Relaxed structures: TiSnS4

Biaxial strain was applied to a sheet of TiSnS4 in its plane. Positive strain is tensile. Only the atoms relaxed in the strained cells.

A sheet of TiSnS4, +1.2% biaxial strain in its plane, relaxed in PBE (Quantum ESPRESSO):
6
Lattice="3.6019 0 0 0 6.3744 0 0 0 15.8854" pbc="T T F"
S 0 4.313 6.511
S 1.801 0.942 6.554
Ti 0 0 7.943
Sn 1.801 3.187 7.943
S 1.801 5.432 9.332
S 0 2.062 9.374

A sheet of TiSnS4, +2.4% biaxial strain in its plane, relaxed in PBE (Quantum ESPRESSO):
6
Lattice="3.6447 0 0 0 6.45 0 0 0 15.8854" pbc="T T F"
S 0 4.364 6.53
S 1.822 0.953 6.574
Ti 0 0 7.943
Sn 1.822 3.225 7.943
S 1.822 5.497 9.311
S 0 2.086 9.356

A sheet of TiSnS4, +4.8% biaxial strain in its plane, relaxed in PBE (Quantum ESPRESSO):
6
Lattice="3.7301 0 0 0 6.6012 0 0 0 15.8854" pbc="T T F"
S 1.865 0.977 6.617
S 0 4.468 6.567
Ti 0 0 7.943
Sn 1.865 3.301 7.943
S 0 2.134 9.318
S 1.865 5.624 9.268
